Computed properties of MoZrN2 (P4/nmm)

MoZrN2 was derived from HfZrN2 (P4/nmm; itself made from ZrN by substitution) by replacing Hf by Mo.

The geometry is from r2SCAN (our DFT code, 500 eV cutoff) under symmetry constraints. Values from PBEsol (our DFT code) and the machine-learned potential SevenNet-0 follow a separate relaxation.

Computing times, on virtual CPUs of a shared Intel Xeon (Granite Rapids) server
Method | k-points | One run
r2SCAN (our DFT code) | 11×11×4 | 74 s on 1 CPU
r2SCAN (VASP) | 11×11×4 | not given
PBEsol (our DFT code) | 11×11×4 | 34 s on 1 CPU
r2SCAN+rVV10 (VASP) | 11×11×4 | not given
SevenNet-0 | n/a | under 1 s on 1 CPU
One run is the wall time to compute the 8-atom cell from scratch, at fixed geometry with those k-points, plus any analysis of its bands, orbitals and charges, which differs between methods.

A machine-learned potential finds that this structure, once disturbed, distorts and gains at least 41 meV per atom. The density of states is a broadened average over interpolated bands, and can be 20% or more from the value at the Fermi level itself.

Property | Method and value
Formation energy (eV/atom) | r2SCAN gives −1.051, PBEsol gives −1.087, SevenNet-0 gives −0.943
Volume per atom (Å³) | r2SCAN gives 11.04, PBEsol gives 10.79, SevenNet-0 gives 11.19
Bulk modulus (GPa) | SevenNet-0 gives 241
Density of states at E_F (states/eV per atom) | r2SCAN gives 0.67, PBEsol gives 0.63
Highest phonon at Γ (cm⁻¹) | PBEsol gives 572, SevenNet-0 gives 479

It has no band gap in r2SCAN, and the states at the Fermi level are mainly Mo d.

At 0 K, PBEsol finds it unstable, with imaginary vibration at the zone centre (down to 178i cm⁻¹).

The crystal is tetragonal (P4/nmm). Its primitive cell in extended XYZ format, in Å:
8
Lattice="3.114 0 0 0 3.114 0 0 0 9.1078" pbc="T T T"
N 1.557 0 8.057
N 0 1.557 1.051
N 1.557 0 3.602
N 0 1.557 5.506
Zr 1.557 0 1.293
Zr 0 1.557 7.815
Mo 0 1.557 3.332
Mo 1.557 0 5.776